Relaxed structures: Ga5Al3N8

One point defect at a time was put into Ga5Al3N8: Ga vacancy (site 5 of 5); Al-on-Ga antisite (site 5 of 5). The perfect cell has 48 atoms. Its lattice was held, and the atoms relaxed.

Ga5Al3N8 (P3m1), relaxed in r2SCAN:
{"group": "P3m1", "cell": {"a": 3.154, "c": 20.455}, "sites": [["Al", "1b", "1/3", "2/3", 0.0021], ["Al", "1b", "1/3", "2/3", 0.2506], ["Al", "1b", "1/3", "2/3", 0.4992], ["Ga", "1b", "1/3", "2/3", 0.7504], ["Ga", "1c", "2/3", "1/3", 0.1259], ["Ga", "1c", "2/3", "1/3", 0.3744], ["Ga", "1c", "2/3", "1/3", 0.6231], ["Ga", "1c", "2/3", "1/3", 0.8775], ["N", "1b", "1/3", "2/3", 0.1581], ["N", "1b", "1/3", "2/3", 0.4067], ["N", "1b", "1/3", "2/3", 0.6548], ["N", "1b", "1/3", "2/3", 0.9096], ["N", "1c", "2/3", "1/3", 0.0301], ["N", "1c", "2/3", "1/3", 0.2786], ["N", "1c", "2/3", "1/3", 0.5272], ["N", "1c", "2/3", "1/3", 0.7819]]}

Ga5Al3N8 (P3m1), relaxed in r2SCAN+rVV10:
{"group": "P3m1", "cell": {"a": 3.148, "c": 20.431}, "sites": [["Al", "1b", "1/3", "2/3", 0.002], ["Al", "1b", "1/3", "2/3", 0.2507], ["Al", "1b", "1/3", "2/3", 0.4992], ["Ga", "1b", "1/3", "2/3", 0.7503], ["Ga", "1c", "2/3", "1/3", 0.1259], ["Ga", "1c", "2/3", "1/3", 0.3744], ["Ga", "1c", "2/3", "1/3", 0.6231], ["Ga", "1c", "2/3", "1/3", 0.8774], ["N", "1b", "1/3", "2/3", 0.1582], ["N", "1b", "1/3", "2/3", 0.4067], ["N", "1b", "1/3", "2/3", 0.6548], ["N", "1b", "1/3", "2/3", 0.9095], ["N", "1c", "2/3", "1/3", 0.0301], ["N", "1c", "2/3", "1/3", 0.2787], ["N", "1c", "2/3", "1/3", 0.5272], ["N", "1c", "2/3", "1/3", 0.7819]]}

A neutral Ga vacancy (site 5 of 5) in Ga5Al3N8 (P3m1), 48-atom cell, spin-polarized, relaxed in r2SCAN:
{"group": "P31m", "cell": {"a": 5.463, "c": 20.455}, "sites": [["Al", "3c", 0, 0.6657, 0.0012], ["Al", "3c", 0, 0.6669, 0.5], ["Al", "3c", 0, 0.6671, 0.2523], ["Ga", "1a", 0, 0, 0.3753], ["Ga", "1a", 0, 0, 0.6234], ["Ga", "1a", 0, 0, 0.8775], ["Ga", "2b", "1/3", "2/3", 0.1223], ["Ga", "2b", "1/3", "2/3", 0.3759], ["Ga", "2b", "1/3", "2/3", 0.6234], ["Ga", "2b", "1/3", "2/3", 0.8766], ["Ga", "3c", 0, 0.6671, 0.7502], ["N", "1a", 0, 0, 0.0213], ["N", "1a", 0, 0, 0.279], ["N", "1a", 0, 0, 0.5277], ["N", "1a", 0, 0, 0.7817], ["N", "2b", "1/3", "2/3", 0.0284], ["N", "2b", "1/3", "2/3", 0.2806], ["N", "2b", "1/3", "2/3", 0.5276], ["N", "2b", "1/3", "2/3", 0.7812], ["N", "3c", 0, 0.6319, 0.161], ["N", "3c", 0, 0.6651, 0.9084], ["N", "3c", 0, 0.6667, 0.6547], ["N", "3c", 0, 0.6673, 0.4076]]}

A neutral Ga vacancy (site 5 of 5) in Ga5Al3N8 (P3m1), 48-atom cell, spin-polarized, relaxed in PBE:
{"group": "P31m", "cell": {"a": 5.514, "c": 20.674}, "sites": [["Al", "3c", 0, 0.6654, 0.0013], ["Al", "3c", 0, 0.6666, 0.2522], ["Al", "3c", 0, 0.6669, 0.4998], ["Ga", "1a", 0, 0, 0.375], ["Ga", "1a", 0, 0, 0.6231], ["Ga", "1a", 0, 0, 0.8778], ["Ga", "2b", "1/3", "2/3", 0.1228], ["Ga", "2b", "1/3", "2/3", 0.3758], ["Ga", "2b", "1/3", "2/3", 0.6231], ["Ga", "2b", "1/3", "2/3", 0.8767], ["Ga", "3c", 0, 0.6672, 0.7502], ["N", "1a", 0, 0, 0.0202], ["N", "1a", 0, 0, 0.2787], ["N", "1a", 0, 0, 0.5274], ["N", "1a", 0, 0, 0.7819], ["N", "2b", "1/3", "2/3", 0.0286], ["N", "2b", "1/3", "2/3", 0.2806], ["N", "2b", "1/3", "2/3", 0.5273], ["N", "2b", "1/3", "2/3", 0.7813], ["N", "3c", 0, 0.6305, 0.1614], ["N", "3c", 0, 0.6648, 0.9087], ["N", "3c", 0, 0.6667, 0.6547], ["N", "3c", 0, 0.6674, 0.4077]]}

A neutral Ga vacancy (site 5 of 5) in Ga5Al3N8 (P3m1), 48-atom cell, spin-polarized, relaxed in r2SCAN+rVV10:
{"group": "P31m", "cell": {"a": 5.452, "c": 20.431}, "sites": [["Al", "3c", 0, 0.6657, 0.0014], ["Al", "3c", 0, 0.6668, 0.4999], ["Al", "3c", 0, 0.6676, 0.2521], ["Ga", "1a", 0, 0, 0.3753], ["Ga", "1a", 0, 0, 0.6234], ["Ga", "1a", 0, 0, 0.8775], ["Ga", "2b", "1/3", "2/3", 0.1223], ["Ga", "2b", "1/3", "2/3", 0.3757], ["Ga", "2b", "1/3", "2/3", 0.6234], ["Ga", "2b", "1/3", "2/3", 0.8766], ["Ga", "3c", 0, 0.6671, 0.7503], ["N", "1a", 0, 0, 0.0218], ["N", "1a", 0, 0, 0.2791], ["N", "1a", 0, 0, 0.5277], ["N", "1a", 0, 0, 0.7818], ["N", "2b", "1/3", "2/3", 0.0285], ["N", "2b", "1/3", "2/3", 0.2803], ["N", "2b", "1/3", "2/3", 0.5276], ["N", "2b", "1/3", "2/3", 0.7813], ["N", "3c", 0, 0.6346, 0.1607], ["N", "3c", 0, 0.6653, 0.9086], ["N", "3c", 0, 0.6667, 0.6548], ["N", "3c", 0, 0.6671, 0.4075]]}

A neutral Al-on-Ga antisite (site 5 of 5) in Ga5Al3N8 (P3m1), 48-atom cell, relaxed in r2SCAN:
{"group": "P31m", "cell": {"a": 5.463, "c": 20.455}, "sites": [["Al", "1a", 0, 0, 0.126], ["Al", "3c", 0, 0.6665, 0.4989], ["Al", "3c", 0, 0.6676, 0.2498], ["Al", "3c", 0, 0.6679, 0.0029], ["Ga", "1a", 0, 0, 0.3742], ["Ga", "1a", 0, 0, 0.6231], ["Ga", "1a", 0, 0, 0.8777], ["Ga", "2b", "1/3", "2/3", 0.126], ["Ga", "2b", "1/3", "2/3", 0.3738], ["Ga", "2b", "1/3", "2/3", 0.6231], ["Ga", "2b", "1/3", "2/3", 0.8781], ["Ga", "3c", 0, 0.6665, 0.7506], ["N", "1a", 0, 0, 0.0328], ["N", "1a", 0, 0, 0.2784], ["N", "1a", 0, 0, 0.527], ["N", "1a", 0, 0, 0.7821], ["N", "2b", "1/3", "2/3", 0.0303], ["N", "2b", "1/3", "2/3", 0.2776], ["N", "2b", "1/3", "2/3", 0.527], ["N", "2b", "1/3", "2/3", 0.7824], ["N", "3c", 0, 0.6664, 0.4063], ["N", "3c", 0, 0.6666, 0.6549], ["N", "3c", 0, 0.6673, 0.9102], ["N", "3c", 0, 0.6746, 0.1571]]}

A neutral Al-on-Ga antisite (site 5 of 5) in Ga5Al3N8 (P3m1), 48-atom cell, relaxed in PBE:
{"group": "P31m", "cell": {"a": 5.514, "c": 20.674}, "sites": [["Al", "1a", 0, 0, 0.1261], ["Al", "3c", 0, 0.6665, 0.4987], ["Al", "3c", 0, 0.6677, 0.2497], ["Al", "3c", 0, 0.668, 0.0031], ["Ga", "1a", 0, 0, 0.374], ["Ga", "1a", 0, 0, 0.6228], ["Ga", "1a", 0, 0, 0.878], ["Ga", "2b", "1/3", "2/3", 0.1261], ["Ga", "2b", "1/3", "2/3", 0.3736], ["Ga", "2b", "1/3", "2/3", 0.6228], ["Ga", "2b", "1/3", "2/3", 0.8784], ["Ga", "3c", 0, 0.6665, 0.7506], ["N", "1a", 0, 0, 0.033], ["N", "1a", 0, 0, 0.2782], ["N", "1a", 0, 0, 0.5266], ["N", "1a", 0, 0, 0.7823], ["N", "2b", "1/3", "2/3", 0.0303], ["N", "2b", "1/3", "2/3", 0.2774], ["N", "2b", "1/3", "2/3", 0.5267], ["N", "2b", "1/3", "2/3", 0.7826], ["N", "3c", 0, 0.6663, 0.4063], ["N", "3c", 0, 0.6666, 0.6548], ["N", "3c", 0, 0.6674, 0.9106], ["N", "3c", 0, 0.6752, 0.1572]]}

A neutral Al-on-Ga antisite (site 5 of 5) in Ga5Al3N8 (P3m1), 48-atom cell, relaxed in r2SCAN+rVV10:
{"group": "P31m", "cell": {"a": 5.452, "c": 20.431}, "sites": [["Al", "1a", 0, 0, 0.1259], ["Al", "3c", 0, 0.6665, 0.499], ["Al", "3c", 0, 0.6676, 0.2498], ["Al", "3c", 0, 0.6679, 0.0028], ["Ga", "1a", 0, 0, 0.3742], ["Ga", "1a", 0, 0, 0.6231], ["Ga", "1a", 0, 0, 0.8776], ["Ga", "2b", "1/3", "2/3", 0.1259], ["Ga", "2b", "1/3", "2/3", 0.3738], ["Ga", "2b", "1/3", "2/3", 0.6231], ["Ga", "2b", "1/3", "2/3", 0.878], ["Ga", "3c", 0, 0.6665, 0.7506], ["N", "1a", 0, 0, 0.0328], ["N", "1a", 0, 0, 0.2785], ["N", "1a", 0, 0, 0.5271], ["N", "1a", 0, 0, 0.7821], ["N", "2b", "1/3", "2/3", 0.0302], ["N", "2b", "1/3", "2/3", 0.2777], ["N", "2b", "1/3", "2/3", 0.5271], ["N", "2b", "1/3", "2/3", 0.7824], ["N", "3c", 0, 0.6663, 0.4063], ["N", "3c", 0, 0.6666, 0.655], ["N", "3c", 0, 0.6673, 0.9101], ["N", "3c", 0, 0.6746, 0.1571]]}
